Tetragonal Cd4SnS3Te2 from first principles

Cd4SnS3Te2 was modelled from Pb4SnS3Te2 (I4mm; itself made from Pb4SnS5 by substitution) by replacing Pb by Cd.

Method
LDA: plane-wave DFT (VASP), gave the structure
SevenNet-l3i5: machine-learned potential, relaxed for itself

Computing times, on virtual CPUs of a shared server
Method | k-points | One run
LDA (VASP) | 8×8×8 | 3.9 min on 2 CPUs
TPSS (VASP) | 8×8×8 | 7.5 min on 4 CPUs
SevenNet-l3i5 | n/a | under 1 s on 1 CPU
One run is the wall time to compute the 10-atom cell from scratch, at fixed geometry with those k-points, plus any analysis of its bands, orbitals and charges, which differs between methods.

A machine-learned potential finds that this structure, once disturbed, distorts and gains at least 44 meV per atom. The density of states is a broadened average over interpolated bands, and can be 20% or more from the value at the Fermi level itself. The formation energy's elemental references include the S8 molecule.

Properties
Property | LDA | SevenNet-l3i5
Formation energy (eV/atom) | −0.410 | −0.399
Volume per atom (Å³) | 23.04 | 25.84
Density of states at E_F (states/eV per atom) | 0.21 | n/a

It has no band gap in LDA.

Stability
At 0 K, SevenNet-l3i5 finds it unstable, with imaginary vibration at the zone centre (down to 58i cm⁻¹).

Structure
The crystal is tetragonal (I4mm). Its primitive cell in JSON:
{"lattice_angstrom": [[-4.0104, 0.0, 0.0], [0.0, -4.0104, 0.0], [-2.0052, 2.0052, 14.3246]], "species": ["S", "S", "S", "Sn", "Te", "Te", "Cd", "Cd", "Cd", "Cd"], "fractional": [[0.5097, 0.4903, 0.9806], [0.6917, 0.3083, 0.6165], [0.102, 0.898, 0.7959], [0.0092, 0.9908, 0.9816], [0.8971, 0.1029, 0.2058], [0.2931, 0.7069, 0.4138], [0.4149, 0.5851, 0.1701], [0.7863, 0.2137, 0.4274], [0.1931, 0.8069, 0.6138], [0.6028, 0.3972, 0.7943]]}